Trigonal Li2CrO2 from first principles

Li2CrO2 was derived from Li2MnO2 (P-3m1) by replacing Mn by Cr.

Method
PBEsol: plane-wave DFT (VASP), gave the structure
MACE-MPA-0: machine-learned potential, relaxed for itself
revTPSS: meta-GGA DFT (VASP), at the PBEsol geometry

Computing times, on virtual CPUs of a shared server
Method | k-points | One run
PBEsol (VASP) | 14×14×7 | 3.7 min on 2 CPUs
revTPSS (VASP) | 14×14×7 | 12 min on 2 CPUs
MACE-MPA-0 | n/a | under 1 s on 1 CPU
One run is the wall time to compute the 5-atom cell from scratch, at fixed geometry with those k-points, plus any analysis of its bands, orbitals and charges, which differs between methods.

A machine-learned potential finds that this structure, once disturbed, distorts and gains at least 111 meV per atom. The density of states is a broadened average over interpolated bands, and can be 20% or more from the value at the Fermi level itself. The spins were started parallel, and another order may lie lower.

Structure
The crystal is trigonal (P-3m1). Its primitive cell in POSCAR format:
Li2CrO2
1.0
3.1528 0 0
-1.5764 2.7304 0
0 0 5.1704
Li O Cr
2 2 1
Direct
0.6667 0.3333 0.3644
0.3333 0.6667 0.6356
0.3333 0.6667 0.2395
0.6667 0.3333 0.7605
0 0 0

Properties
Property | PBEsol | MACE-MPA-0 | revTPSS
Formation energy (eV/atom) | −1.510 | n/a | n/a
Spin moment per atom (μB) | 0.79 | n/a | 0.40
Volume per atom (Å³) | 8.90 | 9.56 | n/a
Density of states at E_F (states/eV per atom) | 0.87 | n/a | 0.27

It has no band gap in PBEsol, and the states at the Fermi level are mainly Cr d.

Stability
At 0 K, MACE-MPA-0 finds it unstable, with imaginary vibration at the zone centre (down to 148i cm⁻¹).